Crystal record: LaCrO3 (Imma)

The starting structure is a calculated one from the Open Quantum Materials Database.

How was it computed?
r2SCAN: meta-GGA DFT (our DFT code), gave the structure
HSE06: hybrid DFT (our DFT code), at the r2SCAN geometry
PBEsol: plane-wave DFT (our DFT code), relaxed for itself

Computing times, on virtual CPUs of a shared AMD EPYC server
Method | k-points | One run
r2SCAN (our DFT code) | 8×8×8 | 1.8 min on 2 CPUs
r2SCAN (VASP) | 8×8×8 | not given
PBEsol (our DFT code) | 8×8×8 | 2.2 min on 1 CPU
r2SCAN (our DFT code, second run) | 8×8×8 | 76 s on 2 CPUs
TASK (VASP) | 8×8×8 | not given
ωB97X (VASP) | 3×3×3 | not given
HSE06 (our DFT code) | 5×5×5 | 73 s on 4 CPUs
PBEsol+DMFT (w2dynamics) | 8×8×8 | not given
One run is the wall time to compute the 10-atom cell from scratch, at fixed geometry with those k-points, plus any analysis of its bands, orbitals and charges, which differs between methods. Semilocal runs correct the energies, forces and stresses of ωB97X (VASP) for a coarse k-mesh, and a single run's time leaves them out. DMFT's k-points and times are for primitive cells, which can have fewer atoms, and one run covers its bands and all the iterations of its loop.

Bulk LaCrO3 was computed with one antiparallel order, which can lower its symmetry. At its relaxed geometry under PBEsol, the parallel order ends about 170 meV per magnetic atom higher, and no other order was tried.

Where are the atoms?
Orthorhombic, Imma (No. 74), with a = 5.468 Å, b = 7.735 Å, c = 5.536 Å
O 4e (0, 1/4, 0.072), 8g (1/4, 0.039, 3/4)
Cr 4a (0, 0, 0)
La 4e (0, 1/4, 0.505)

What is known of its stability?
At 0 K, PBEsol finds no imaginary vibration at the zone centre, though the machine-learned potential MACE-MPA-0 finds it unstable, with imaginary vibration in a supercell of 80 atoms (down to 76i cm⁻¹).

What does the calculation predict?
Property | r2SCAN | HSE06 | PBEsol
Band gap (eV) | 2.40 | 4.26 | 1.27
Formation energy (eV/atom) | −3.187 | n/a | −2.854
Volume per atom (Å³) | 11.71 | n/a | 11.36
Bulk modulus (GPa) | n/a | n/a | 192
Shear modulus (GPa) | n/a | n/a | 52

In r2SCAN the gap is indirect; the valence edge is mainly Cr d and O p; the conduction edge is mainly Cr d. ωB97X typically makes a semiconductor's gap 4.2 eV too wide. The hybrid ωB97X in the program VASP disagrees on the band gap, giving 9.52 eV. Dynamical mean-field theory (PBEsol+DMFT in w2dynamics; U = 5.7 eV and J = 0.7 eV on Cr d; a static U of 8 eV on O p; no 4f states) describes the paramagnet at 600 K. Such results depend on U and J, and a gap is typically 0.6 eV off. The paramagnet is an insulator, whose states are 77% Cr d just below the gap and 86% just above. It has a gap of about 2.4 eV and unscreened d moments of up to 2.9 μB.

What has been measured?
A sample of this composition has been made, with a cell that fits Pnma (Tiwari et al., 2014).